Crystal record: TlCN2 (P63/mmc)

This crystal was modelled from InCN2 (P63/mmc) by replacing In by Tl.

How was it computed?
The geometry is from PBEsol (VASP, 520 eV cutoff) under symmetry constraints. Values from the machine-learned potential PET-OMAD-S follow a separate relaxation.

Computing times, on virtual CPUs of a shared server
Method | k-points | One run
PBEsol (VASP) | 12×12×4 | 4.2 min on 1 CPU
PET-OMAD-S | n/a | under 1 s on 1 CPU
One run is the wall time to compute the 8-atom cell from scratch, at fixed geometry with those k-points, plus any analysis of its bands, orbitals and charges, which differs between methods.

A machine-learned potential finds that this structure, once disturbed, distorts and gains at least 45 meV per atom. The density of states is a broadened average over interpolated bands, and can be 20% or more from the value at the Fermi level itself. The formation energy's elemental references include diamond-cubic C.

Where are the atoms?
The crystal is hexagonal (P63/mmc). Its primitive cell in POSCAR format:
TlCN2
1.0
3.8485 0 0
-1.9242 3.3329 0
0 0 9.9658
C N Tl
2 4 2
Direct
0.6667 0.3333 0.25
0.3333 0.6667 0.75
0.6667 0.3333 0.1257
0.3333 0.6667 0.8743
0.3333 0.6667 0.6257
0.6667 0.3333 0.3743
0 0 0
0 0 0.5

What is known of its stability?
At 0 K, PET-OMAD-S finds it unstable, with imaginary vibration in a supercell of 32 atoms (down to 188i cm⁻¹). In PBEsol it is unstable against its elements.

What does the calculation predict?
Property | PBEsol | PET-OMAD-S
Formation energy (eV/atom) | 0.316 | 0.359
Volume per atom (Å³) | 15.98 | 16.49
Bulk modulus (GPa) | n/a | 44
Density of states at E_F (states/eV per atom) | 0.24 | n/a

It has no band gap in PBEsol, and the states at the Fermi level are mainly N p and Tl s. With 16×16×5 k-points in place of 12×12×4, PBEsol gives a density of states at E_F of 0.10 states/eV per atom.